Relaxed structures: Co4Cu

Films of Co4Cu were cut with (100), (110) or (101) faces. Each has the bulk's composition, and bare surfaces. Indices refer to the conventional cell of the ordered crystal (I4/m). On the cubic axes of the simpler crystal in which Co and Cu aren't told apart, (100) is of the type {310}, (110) is of the type {210} and (101) is of the type {531}. The in-plane lattice was held at the bulk's, and all atoms relaxed.

The (100) surface of Co4Cu (I4/m), 8.2 Å film, spin-polarized, relaxed in r2SCAN:
15
Lattice="5.5339 0 0 0 3.5636 0 0 0 20.693" pbc="T T F"
Co 0.441 1.782 6.595
Co 4.455 0 7.17
Cu 2.768 1.782 7.508
Co 1.135 0 8.077
Co 4.971 1.782 8.713
Co 3.26 0 9.24
Co 1.669 1.782 9.786
Cu 0 0 10.346
Co 3.865 1.782 10.907
Co 2.274 0 11.453
Co 0.563 1.782 11.98
Co 4.399 0 12.616
Cu 2.766 1.782 13.185
Co 1.079 0 13.523
Co 5.093 1.782 14.098

The (100) surface of Co4Cu (I4/m), 8.2 Å film, spin-polarized, relaxed in PBEsol:
15
Lattice="5.4979 0 0 0 3.4964 0 0 0 20.693" pbc="T T F"
Co 0.423 1.748 6.648
Co 4.45 0 7.182
Cu 2.754 1.748 7.499
Co 1.127 0 8.089
Co 4.942 1.748 8.733
Co 3.247 0 9.229
Co 1.671 1.748 9.784
Cu 0 0 10.346
Co 3.827 1.748 10.909
Co 2.251 0 11.464
Co 0.556 1.748 11.96
Co 4.371 0 12.604
Cu 2.744 1.748 13.194
Co 1.048 0 13.511
Co 5.074 1.748 14.045

The (110) surface of Co4Cu (I4/m), 11.7 Å film, spin-polarized, relaxed in r2SCAN:
15
Lattice="4.2996 -0.0192 0 -1.4623 3.2498 0 0 0 23.8347" pbc="T T F"
Co 0.877 0.395 6.59
Co 1.452 2.607 7.233
Cu -0.723 1.629 7.948
Co 1.434 0.645 8.817
Co 2.132 2.913 9.541
Co 0.019 1.962 10.381
Co 2.164 0.974 11.113
Cu 0 0 11.917
Co 0.673 2.257 12.721
Co 2.819 1.268 13.453
Co 0.705 0.317 14.294
Co 1.404 2.586 15.018
Cu 3.56 1.602 15.886
Co 1.386 0.624 16.602
Co 1.96 2.836 17.244

The (110) surface of Co4Cu (I4/m), 11.7 Å film, spin-polarized, relaxed in PBEsol:
15
Lattice="4.2626 0.001 0 -1.4347 3.1884 0 0 0 23.8347" pbc="T T F"
Co 0.824 0.371 6.597
Co 1.402 2.548 7.245
Cu 3.519 1.583 7.985
Co 1.39 0.625 8.829
Co 2.096 2.86 9.558
Co 0.013 1.923 10.393
Co 2.151 0.968 11.114
Cu 0 0 11.917
Co 0.677 2.222 12.72
Co 2.815 1.267 13.442
Co 0.732 0.329 14.277
Co 1.438 2.564 15.006
Cu -0.691 1.606 15.85
Co 1.426 0.642 16.59
Co 2.004 2.819 17.238

The (101) surface of Co4Cu (I4/m), 8.9 Å film, spin-polarized, relaxed in r2SCAN:
15
Lattice="4.2996 -0.0073 0 -0.7311 4.237 0 0 0 21.303" pbc="T T F"
Co 1.429 0.953 6.621
Co 2.813 4.18 7.186
Cu 0.643 3.012 7.576
Co 2.807 1.961 8.231
Co 0.667 0.88 8.878
Co 2.125 3.955 9.439
Co 0 2.912 10.04
Cu 2.169 1.79 10.651
Co 0.038 0.676 11.263
Co 1.481 3.862 11.864
Co 3.671 2.701 12.425
Co 1.531 1.62 13.072
Cu 3.694 0.569 13.727
Co 0.794 3.638 14.117
Co 2.909 2.628 14.682

The (101) surface of Co4Cu (I4/m), 8.9 Å film, spin-polarized, relaxed in PBEsol:
15
Lattice="4.2626 0.0004 0 -0.7173 4.2018 0 0 0 21.303" pbc="T T F"
Co 1.507 0.895 6.683
Co 2.86 4.087 7.207
Cu 0.716 2.943 7.628
Co 2.855 1.903 8.264
Co 0.707 0.845 8.888
Co 2.167 3.919 9.456
Co 0.05 2.892 10.058
Cu 2.153 1.78 10.651
Co -0.006 0.668 11.245
Co 1.422 3.843 11.847
Co 3.6 2.715 12.415
Co 1.451 1.657 13.039
Cu 3.591 0.616 13.675
Co 0.729 3.675 14.096
Co 2.799 2.665 14.62
